Relaxed structures: W4Ag

Biaxial strain was applied to W4Ag in the (001) plane. Positive strain is tensile. Indices refer to the conventional cell of the ordered crystal (Fmmm). On the cubic axes of the simpler crystal in which Ag and W aren't told apart, (001) is of the type {110}. The atoms and the rest of the lattice relaxed, so that the only stress is the imposed one.

W4Ag (Fmmm), -1.2% biaxial strain in the (001) plane, relaxed in PBE (VASP):
{"group": "Fmmm", "cell": {"a": 3.142, "b": 4.42, "c": 23.332}, "sites": [["Ag", "4b", 0, 0, 0.5], ["W", "8i", 0, 0, 0.1048], ["W", "8i", 0, 0, 0.2989]]}

W4Ag (Fmmm), +1.2% biaxial strain in the (001) plane, relaxed in PBE (VASP):
{"group": "Fmmm", "cell": {"a": 3.218, "b": 4.527, "c": 22.893}, "sites": [["Ag", "4b", 0, 0, 0.5], ["W", "8i", 0, 0, 0.1049], ["W", "8i", 0, 0, 0.299]]}

W4Ag (Fmmm), +2.4% biaxial strain in the (001) plane, relaxed in PBE (VASP):
{"group": "Fmmm", "cell": {"a": 3.256, "b": 4.581, "c": 22.664}, "sites": [["Ag", "4b", 0, 0, 0.5], ["W", "8i", 0, 0, 0.105], ["W", "8i", 0, 0, 0.2991]]}

W4Ag (Fmmm), +2.4% biaxial strain in the (001) plane, other dimensions held, relaxed in PBE (VASP):
{"group": "Fmmm", "cell": {"a": 3.256, "b": 4.581, "c": 23.116}, "sites": [["Ag", "4b", 0, 0, 0.5], ["W", "8i", 0, 0, 0.106], ["W", "8i", 0, 0, 0.2988]]}
